Cu4NiF7 (F-43m)

The starting structure is that of Li4VF7 (F-43m), with V replaced by Ni, and Li replaced by Cu.

VASP relaxed the atoms and the lattice in PBE+U, with PBE PAW potentials (F, Ni_pv, Cu), a 520 eV cutoff, Gaussian smearing of 0.05 eV, U = 6.2 eV on Ni d and 5×5×5 k-points along the computed cell's own vectors. r2SCAN was run once at that geometry, with no U, from the same starting spins. The spins are collinear and spin–orbit coupling is left out, so no moment has an orbital part. An atom's moment is the part within a sphere round it, so the atoms' moments needn't add up to the cell's. In a test, such moments on V to Ni lay typically 0.2 to 0.4 μB from measured ordered moments. In a test, a search of spin orders like the one below ended with antiparallel spins for three in four known antiferromagnets, and with parallel ones for seven in eight ferromagnets.

Computing times, on virtual CPUs of a shared Intel Xeon server
Method | k-points | Work | Runs | Total CPU time
PBE+U (VASP) | 5×5×5 | 1 cell of 12 atoms, relaxed | 14 | 20 h
r2SCAN (VASP) | 5×5×5 | 1 cell of 12 atoms, fixed geometry | 1 | 26 min
A total includes any relaxation, mostly from another method's geometry, and further runs for band edges, spin states, other properties or references, whose cells and meshes can differ.

A machine-learned potential finds that the relaxed structure, once disturbed, distorts and gains about 25 meV per atom or more. In a metal, r2SCAN tends to overstate moments. The PBE+U formation energy is against the pure elements, each relaxed by the same method but with no U on Ni. It includes the fitted corrections of Wang et al. (2021) that the Materials Project uses: −0.462 eV for each F and −2.541 eV for each Ni. In a test on known compounds, such values lay typically 0.05 eV per atom from measured enthalpies, and over 0.18 in one case of ten. It doesn't show whether the crystal is stable against other compounds.

The crystal is cubic, F-43m (No. 216), with a = 8.956 Å. These and the sites are of the conventional cell, and the computed one has 12 atoms.

Element | Site | Position | Spin moment in PBE+U (μB) | Spin moment in r2SCAN (μB)
F | 24f | 0, 0, 0.2749 | 0.03 | 0.03
F | 4d | 1/4, 1/4, 3/4 | 0.05 | 0.06
Ni | 4b | 0, 0, 1/2 | 1.83 | 1.74
Cu | 16e | 0.1092, 0.1092, 0.8908 | 0.24 | 0.26

Property | Method and value
Net spin moment of the 12-atom cell | PBE+U gives 3.00 μB, r2SCAN gives 3.00 μB
Formation energy | PBE+U gives −1.593 eV/atom
Volume | PBE+U gives 14.97 Å³ per atom

In PBE+U the state given has parallel spins, and no gap or one of under 0.1 eV. Its spins started with sizes of 1 μB on Ni and 1 μB on Cu. The crystal was first relaxed from a start with parallel spins, and two other patterns of signs were then tried at that geometry. The first state is the one given. The nearest other had antiparallel spins that cancel, and lay 15 meV per atom of Ni above it. An order that wasn't tried may lie lower. The relaxation kept the symmetry of the atoms and their starting spins. Any distortions of under 0.02 Å were then averaged out.